Relaxed structures: ScSbSeTe2

In a sheet of ScSbSeTe2, one Sb atom in 7 was replaced by Sn, Hg or Pb. All runs used one cell of 35 atoms, in which the atoms and the in-plane lattice relaxed.

Sn substituting for Sb in a sheet of ScSbSeTe2, 1 in 7, relaxed in r2SCAN:
35
Lattice="-2.0605 10.7068 0 -8.2421 -7.1379 0 0 0 20.0976" pbc="T T F"
Te -8.238 -2.377 6.496
Te -4.113 -2.386 6.499
Te -6.191 1.186 6.499
Te -2.059 1.2 6.499
Te -8.242 4.759 6.497
Te -4.121 4.754 6.496
Te -2.064 8.33 6.496
Sc -8.235 -4.755 8.076
Sc -6.171 -1.198 8.075
Sc -2.058 -1.176 8.075
Sc -8.249 2.384 8.076
Sc -4.134 2.374 8.075
Sc -6.182 5.94 8.076
Sc -2.061 5.948 8.062
Te -6.171 -3.558 9.926
Te -8.253 0.01 9.915
Te -4.121 0 9.906
Te -0.014 0.004 9.926
Te -6.178 3.555 9.926
Te -2.047 3.573 9.915
Te -4.124 7.124 9.915
Sb -8.273 -2.431 12.117
Sb -4.086 -2.383 12.126
Sb -6.202 1.161 12.126
Sb -2.075 1.222 12.126
Sn -8.242 4.759 12.111
Sb -4.15 4.811 12.117
Sb -2.001 8.327 12.117
Se -2.061 5.948 13.546
Se -8.383 -4.686 13.596
Se -6.159 -1.235 13.557
Se -2.033 -1.148 13.557
Se -8.235 2.221 13.596
Se -4.171 2.382 13.557
Se -6.048 6.034 13.596

Sn substituting for Sb in a sheet of ScSbSeTe2, 1 in 7, relaxed in PBEsol:
35
Lattice="-2.0261 10.5277 0 -8.1042 -7.0185 0 0 0 20.0976" pbc="T T F"
Te -8.101 -2.339 6.505
Te -4.043 -2.345 6.506
Te -6.087 1.165 6.506
Te -2.026 1.18 6.506
Te -8.104 4.679 6.507
Te -4.053 4.676 6.505
Te -2.028 8.191 6.505
Sc -8.1 -4.678 8.096
Sc -6.069 -1.179 8.094
Sc -2.023 -1.157 8.094
Sc -8.108 2.343 8.096
Sc -4.065 2.336 8.094
Sc -6.079 5.844 8.096
Sc -2.026 5.849 8.082
Te -6.069 -3.501 9.925
Te -8.11 0.003 9.918
Te -4.052 0 9.917
Te -0.011 0.004 9.925
Te -6.076 3.497 9.925
Te -2.021 3.513 9.918
Te -4.052 7.012 9.918
Sb -8.12 -2.375 12.092
Sb -4.028 -2.353 12.09
Sb -6.102 1.156 12.09
Sb -2.026 1.197 12.09
Sn -8.104 4.679 12.117
Sb -4.075 4.71 12.092
Sb -1.988 8.193 12.092
Se -6.063 -1.206 13.546
Se -2.002 -1.139 13.546
Se -4.091 2.345 13.546
Se -2.026 5.849 13.542
Se -8.224 -4.615 13.597
Se -8.1 2.203 13.597
Se -5.962 5.921 13.597

Hg substituting for Sb in a sheet of ScSbSeTe2, 1 in 7, relaxed in r2SCAN:
35
Lattice="-2.0565 10.6861 0 -8.2262 -7.1241 0 0 0 20.0976" pbc="T T F"
Te -8.226 -2.388 6.462
Te -4.082 -2.371 6.476
Te -6.182 1.159 6.476
Te -2.075 1.213 6.476
Te -8.226 4.749 6.495
Te -4.125 4.756 6.462
Te -2.045 8.318 6.462
Sc -2.057 5.937 8.019
Sc -8.233 -4.753 8.059
Sc -6.16 -1.239 8.055
Sc -2.017 -1.154 8.055
Sc -8.219 2.371 8.059
Sc -4.162 2.392 8.055
Sc -6.17 5.944 8.059
Te -8.224 -7.114 9.915
Te -6.162 -3.569 9.915
Te -8.232 -0.002 9.891
Te -4.113 0 9.898
Te -6.179 3.559 9.915
Te -2.056 3.569 9.891
Te -4.108 7.12 9.891
Sb -8.222 -2.396 12.045
Sb -4.15 -2.387 12.038
Sb -6.161 1.226 12.038
Sb -2.027 1.161 12.038
Sb -4.134 4.756 12.045
Sb -2.04 8.326 12.045
Hg -8.226 4.749 13.19
Se -6.163 -1.203 13.492
Se -2.046 -1.174 13.492
Se -4.13 2.377 13.492
Se -2.057 5.937 13.477
Se -8.419 -4.646 13.632
Se -8.219 2.156 13.632
Se -5.984 6.052 13.632

Hg substituting for Sb in a sheet of ScSbSeTe2, 1 in 7, relaxed in PBEsol:
35
Lattice="-2.022 10.5068 0 -8.0881 -7.0045 0 0 0 20.0976" pbc="T T F"
Te -8.089 -2.347 6.47
Te -4.005 -2.327 6.487
Te -6.079 1.13 6.487
Te -2.048 1.197 6.487
Te -8.088 4.67 6.492
Te -4.054 4.676 6.47
Te -2.011 8.177 6.47
Sc -2.022 5.837 8.038
Sc -8.092 -4.675 8.074
Sc -6.055 -1.227 8.078
Sc -1.976 -1.128 8.078
Sc -8.081 2.334 8.074
Sc -4.101 2.355 8.078
Sc -6.069 5.843 8.074
Te -6.062 -3.533 9.919
Te -8.09 -0.006 9.892
Te -4.044 0 9.899
Te -10.086 3.521 9.919
Te -6.094 3.514 9.919
Te -2.026 3.507 9.892
Te -4.038 7.006 9.892
Sb -8.082 -2.355 12.02
Sb -4.067 -2.348 12.016
Sb -6.066 1.194 12.016
Sb -2 1.154 12.016
Sb -4.065 4.674 12.02
Sb -2.008 8.187 12.02
Hg -8.088 4.67 13.137
Se -6.064 -1.168 13.488
Se -2.023 -1.165 13.488
Se -4.045 2.333 13.488
Se -2.022 5.837 13.472
Se -8.289 -4.56 13.635
Se -8.082 2.106 13.635
Se -5.871 5.956 13.635

Pb substituting for Sb in a sheet of ScSbSeTe2, 1 in 7, relaxed in r2SCAN:
35
Lattice="-2.0647 10.7284 0 -8.2587 -7.1523 0 0 0 20.0976" pbc="T T F"
Te -8.254 -2.382 6.495
Te -4.119 -2.393 6.499
Te -6.207 1.187 6.499
Te -2.063 1.205 6.499
Te -8.259 4.768 6.498
Te -4.13 4.763 6.495
Te -2.069 8.348 6.495
Sc -8.249 -4.763 8.073
Sc -6.181 -1.203 8.068
Sc -2.062 -1.176 8.068
Sc -8.268 2.39 8.073
Sc -4.145 2.378 8.068
Sc -6.194 5.949 8.073
Sc -2.065 5.96 8.053
Te -6.183 -3.554 9.914
Te -8.275 0.012 9.907
Te -4.129 0 9.893
Te -0.025 -0.001 9.914
Te -6.181 3.556 9.914
Te -2.046 3.584 9.907
Te -4.132 7.132 9.907
Sb -8.306 -2.441 12.108
Sb -4.067 -2.371 12.131
Sb -6.214 1.131 12.131
Sb -2.108 1.239 12.131
Sb -4.155 4.838 12.108
Sb -1.991 8.332 12.108
Pb -8.259 4.768 12.164
Se -2.065 5.96 13.53
Se -8.485 -4.649 13.63
Se -6.159 -1.242 13.551
Se -2.039 -1.136 13.551
Se -8.249 2.129 13.63
Se -4.191 2.379 13.551
Se -5.978 6.096 13.63

Pb substituting for Sb in a sheet of ScSbSeTe2, 1 in 7, relaxed in PBEsol:
35
Lattice="-2.0304 10.5503 0 -8.1216 -7.0335 0 0 0 20.0976" pbc="T T F"
Te -4.052 -2.352 6.506
Te -8.117 -2.345 6.505
Te -6.102 1.169 6.506
Te -2.028 1.184 6.506
Te -8.122 4.689 6.512
Te -4.063 4.686 6.505
Te -2.032 8.21 6.505
Sc -8.116 -4.686 8.094
Sc -6.081 -1.179 8.088
Sc -2.029 -1.159 8.088
Sc -8.127 2.348 8.094
Sc -4.072 2.339 8.088
Sc -6.091 5.855 8.094
Sc -2.03 5.861 8.073
Te -6.079 -3.495 9.916
Te -8.13 0.004 9.909
Te -4.061 0 9.906
Te -0.025 0 9.916
Te -6.078 3.495 9.916
Te -2.022 3.522 9.909
Te -4.06 7.024 9.909
Sb -8.147 -2.38 12.087
Sb -4.014 -2.349 12.088
Sb -6.119 1.134 12.088
Sb -2.049 1.215 12.088
Sb -4.079 4.729 12.087
Sb -1.987 8.202 12.087
Pb -8.122 4.689 12.172
Se -6.069 -1.219 13.537
Se -2.001 -1.129 13.537
Se -4.112 2.348 13.537
Se -2.03 5.861 13.529
Se -8.327 -4.576 13.63
Se -8.117 2.11 13.63
Se -5.891 5.983 13.63
